Relaxed structures: Ba2GeAs2

In Ba2GeAs2, one As atom in 16 (site 2 of 2) was replaced by S or Se. All runs used one cell of 40 atoms, in which the atoms and the lattice relaxed.

S substituting for As (site 2 of 2) in Ba2GeAs2 (P21/c), 1 in 16, relaxed in r2SCAN:
40
Lattice="6.6212 0.0438 7.389 -2.1329 9.7812 7.4532 -2.1694 -9.7265 7.3713" pbc="T T T"
Ba -0.542 1.371 1.909
As 0.643 -3.868 4.89
S 0.681 0.87 5.019
Ba -1.597 -6.242 5.592
Ba -1.573 3.484 5.633
Ba 2.612 3.308 6.651
Ge 0.986 0.503 7.363
Ge 3.412 -0.379 7.515
Ba 1.842 -3.232 8.149
As -0.382 -5.823 8.64
As -0.467 -0.996 8.566
As -0.372 4.008 8.666
As -0.403 8.83 8.663
Ba -2.658 1.4 9.318
As 3.751 -0.86 9.868
As 3.835 3.942 9.904
Ba 1.549 -8.114 10.295
Ba 1.539 1.679 10.368
Ge 0.015 -5.114 10.891
Ge 0.003 4.657 10.933
Ge 2.35 -4.511 11.26
Ge 2.358 5.239 11.296
Ba 0.768 -1.541 11.852
Ba 0.8 8.211 11.92
As -1.498 -3.896 12.308
As -1.443 1.012 12.353
Ba 4.987 -1.329 12.859
As 2.692 -3.863 13.537
As 2.712 -8.699 13.56
As 2.747 1.036 13.594
As 2.735 5.855 13.568
Ba 0.472 3.357 14.055
Ge -1.09 0.399 14.643
Ge 1.26 -0.246 14.989
Ba -0.299 -3.208 15.563
Ba 3.908 -3.434 16.58
Ba 3.898 6.35 16.61
As 1.619 -0.884 17.271
As 1.684 3.977 17.317
Ba 2.841 -1.275 20.304

S substituting for As (site 2 of 2) in Ba2GeAs2 (P21/c), 1 in 16, relaxed in PBEsol:
40
Lattice="6.5241 0.0335 7.2943 -2.0989 9.5762 7.3428 -2.1359 -9.5424 7.2878" pbc="T T T"
Ba -0.527 1.344 1.886
As 0.615 -3.793 4.856
S 0.675 0.868 4.936
Ba -1.581 -6.135 5.513
Ba -1.566 3.397 5.536
Ba 2.582 3.258 6.546
Ge 0.947 0.506 7.267
Ge 3.358 -0.362 7.44
Ba 1.812 -3.199 8.045
As -0.361 -5.735 8.484
As -0.473 -0.997 8.495
As -0.348 3.876 8.496
As -0.419 8.614 8.568
Ba -2.635 1.366 9.185
As 3.798 3.826 9.738
As 3.689 -0.885 9.775
Ba 1.529 -7.971 10.175
Ba 1.526 1.616 10.236
Ge 0.027 -5.041 10.752
Ge 0 4.507 10.787
Ge 2.373 -4.354 11.093
Ge 2.36 5.187 11.12
Ba 0.751 -1.514 11.708
Ba 0.773 8.053 11.751
As -1.491 -3.826 12.178
As -1.418 0.986 12.154
Ba 4.921 -1.333 12.714
As 2.695 -8.548 13.375
As 2.65 -3.791 13.413
As 2.724 0.998 13.387
As 2.685 5.75 13.426
Ba 0.473 3.283 13.861
Ge -1.112 0.43 14.472
Ge 1.243 -0.294 14.791
Ba -0.299 -3.178 15.362
Ba 3.859 -3.392 16.384
Ba 3.863 6.19 16.397
As 1.583 -0.908 17.091
As 1.688 3.845 17.052
Ba 2.818 -1.298 20.051

Se substituting for As (site 2 of 2) in Ba2GeAs2 (P21/c), 1 in 16, spin-polarized, relaxed in r2SCAN:
40
Lattice="6.6327 0.0435 7.4101 -2.1363 9.8137 7.4737 -2.1588 -9.747 7.3801" pbc="T T T"
As 0.648 -3.865 4.898
Se 0.71 0.941 4.966
Ba -1.594 -6.243 5.594
Ba -1.587 3.532 5.652
Ba 2.62 3.313 6.68
Ge 3.462 -0.441 7.513
Ge 1.05 0.468 7.452
Ba 1.847 -3.238 8.169
As -0.467 -1.004 8.597
As -0.376 -5.83 8.661
As -0.382 4.02 8.705
As -0.403 8.862 8.672
Ba -2.649 1.406 9.34
Ba 6.07 1.426 9.271
As 3.768 -0.862 9.894
As 3.839 3.961 9.933
Ba 1.556 -8.133 10.314
Ba 1.55 1.699 10.43
Ge 0.014 -5.13 10.918
Ge -0.006 4.674 10.968
Ge 2.346 -4.532 11.292
Ge 2.351 5.239 11.328
Ba 0.777 -1.541 11.875
Ba 0.834 8.215 11.935
As -1.488 -3.888 12.328
As -1.429 1.036 12.386
Ba 4.983 -1.334 12.896
As 2.729 -8.713 13.571
As 2.702 -3.863 13.564
As 2.763 1.053 13.641
As 2.738 5.885 13.592
Ba 0.48 3.38 14.099
Ge -1.069 0.393 14.664
Ge 1.274 -0.237 15.02
Ba -0.29 -3.215 15.59
Ba 3.926 -3.44 16.621
Ba 3.905 6.383 16.653
As 1.635 -0.884 17.297
As 1.691 4.008 17.365
Ba 2.857 -1.252 20.344

Se substituting for As (site 2 of 2) in Ba2GeAs2 (P21/c), 1 in 16, spin-polarized, relaxed in PBEsol:
40
Lattice="6.5358 0.042 7.3168 -2.0941 9.6115 7.3689 -2.1278 -9.5577 7.2885" pbc="T T T"
As 0.613 -3.779 4.862
Se 0.709 0.942 4.88
Ba -1.576 -6.131 5.511
Ba -1.575 3.449 5.559
Ba 2.586 3.26 6.585
Ge 1.036 0.461 7.347
Ge 3.447 -0.458 7.418
Ba 1.819 -3.193 8.064
As -0.357 -5.727 8.505
As -0.47 -0.995 8.521
As -0.352 3.903 8.538
As -0.412 8.657 8.581
Ba 5.988 1.406 9.148
Ba -2.622 1.384 9.204
As 3.717 -0.866 9.802
As 3.808 3.862 9.773
Ba 1.536 -7.984 10.184
Ba 1.541 1.638 10.289
Ge 0.01 -5.055 10.781
Ge -0.018 4.526 10.829
Ge 2.346 -4.392 11.135
Ge 2.341 5.172 11.169
Ba 0.763 -1.503 11.728
Ba 0.81 8.065 11.769
As -1.483 -3.804 12.196
As -1.399 1.018 12.181
Ba 4.919 -1.319 12.753
As 2.715 -8.533 13.377
As 2.656 -3.78 13.437
As 2.745 1.038 13.434
As 2.682 5.79 13.458
Ba 0.483 3.311 13.909
Ge -1.076 0.43 14.49
Ge 1.276 -0.29 14.813
Ba -0.284 -3.172 15.389
Ba 3.875 -3.373 16.422
Ba 3.873 6.248 16.446
As 1.607 -0.892 17.117
As 1.7 3.899 17.106
Ba 2.836 -1.255 20.092
